Relaxed structures: AuSb2

In AuSb2, one Sb atom in 16 was replaced by Si, As or Bi. All runs used one cell of 24 atoms, in which the atoms and the lattice relaxed.

Si substituting for Sb in AuSb2 (Pa-3), 1 in 16, relaxed in PBEsol (VASP):
{"group": "R3", "cell": {"a": 9.308, "c": 23.255}, "sites": [["Au", "3a", 0, 0, 0.0007], ["Au", "3a", 0, 0, 0.5015], ["Au", "9b", 0.0238, 0.5113, 0.9989], ["Au", "9b", 0.1671, 0.3343, 0.8333], ["Sb", "3a", 0, 0, 0.1947], ["Sb", "3a", 0, 0, 0.6827], ["Sb", "3a", 0, 0, 0.8076], ["Sb", "9b", 0.0052, 0.7525, 0.9375], ["Sb", "9b", 0.0824, 0.4147, 0.2309], ["Sb", "9b", 0.0832, 0.4136, 0.7293], ["Sb", "9b", 0.0855, 0.6667, 0.1039], ["Si", "3a", 0, 0, 0.311]]}

Si substituting for Sb in AuSb2 (Pa-3), 1 in 16, relaxed in r2SCAN (VASP):
{"group": "R3", "cell": {"a": 9.402, "c": 23.414}, "sites": [["Au", "3a", 0, 0, 0.0006], ["Au", "3a", 0, 0, 0.5014], ["Au", "9b", 0.0239, 0.5113, 0.9988], ["Au", "9b", 0.167, 0.3343, 0.8333], ["Sb", "3a", 0, 0, 0.1946], ["Sb", "3a", 0, 0, 0.6844], ["Sb", "3a", 0, 0, 0.8078], ["Sb", "9b", 0.0002, 0.2516, 0.0628], ["Sb", "9b", 0.0009, 0.252, 0.5643], ["Sb", "9b", 0.0027, 0.7512, 0.9373], ["Sb", "9b", 0.0864, 0.6684, 0.1038], ["Si", "3a", 0, 0, 0.31]]}

As substituting for Sb in AuSb2 (Pa-3), 1 in 16, relaxed in PBEsol (VASP):
{"group": "R3", "cell": {"a": 9.382, "c": 23.083}, "sites": [["As", "3a", 0, 0, 0.3121], ["Au", "3a", 0, 0, 0.0001], ["Au", "3a", 0, 0, 0.5002], ["Au", "9b", 0.0106, 0.5045, 0.9993], ["Au", "9b", 0.1672, 0.8324, 0.8334], ["Sb", "3a", 0, 0, 0.1944], ["Sb", "3a", 0, 0, 0.684], ["Sb", "3a", 0, 0, 0.8103], ["Sb", "9b", 0.0001, 0.2502, 0.5628], ["Sb", "9b", 0.0006, 0.751, 0.4372], ["Sb", "9b", 0.0023, 0.7508, 0.9377], ["Sb", "9b", 0.0831, 0.4158, 0.7292]]}

As substituting for Sb in AuSb2 (Pa-3), 1 in 16, relaxed in r2SCAN (VASP):
{"group": "R3", "cell": {"a": 9.476, "c": 23.251}, "sites": [["As", "3a", 0, 0, 0.3109], ["Au", "3a", 0, 0, 0], ["Au", "3a", 0, 0, 0.5003], ["Au", "9b", 0.0096, 0.5041, 0.9993], ["Au", "9b", 0.1671, 0.8325, 0.8335], ["Sb", "3a", 0, 0, 0.1948], ["Sb", "3a", 0, 0, 0.6853], ["Sb", "3a", 0, 0, 0.81], ["Sb", "9b", 0.0017, 0.2513, 0.0627], ["Sb", "9b", 0.002, 0.2512, 0.563], ["Sb", "9b", 0.0829, 0.6667, 0.6041], ["Sb", "9b", 0.0849, 0.6682, 0.1036]]}

Bi substituting for Sb in AuSb2 (Pa-3), 1 in 16, relaxed in PBEsol (VASP):
{"group": "R3", "cell": {"a": 9.486, "c": 23.013}, "sites": [["Au", "3a", 0, 0, 0.0003], ["Au", "3a", 0, 0, 0.5003], ["Au", "9b", 0.008, 0.5045, 0.9996], ["Au", "9b", 0.1667, 0.3339, 0.8335], ["Bi", "3a", 0, 0, 0.6872], ["Sb", "3a", 0, 0, 0.1847], ["Sb", "3a", 0, 0, 0.3098], ["Sb", "3a", 0, 0, 0.8162], ["Sb", "9b", 0.0001, 0.2499, 0.4378], ["Sb", "9b", 0.0008, 0.7497, 0.0623], ["Sb", "9b", 0.0829, 0.6667, 0.2292], ["Sb", "9b", 0.0836, 0.4162, 0.6047]]}
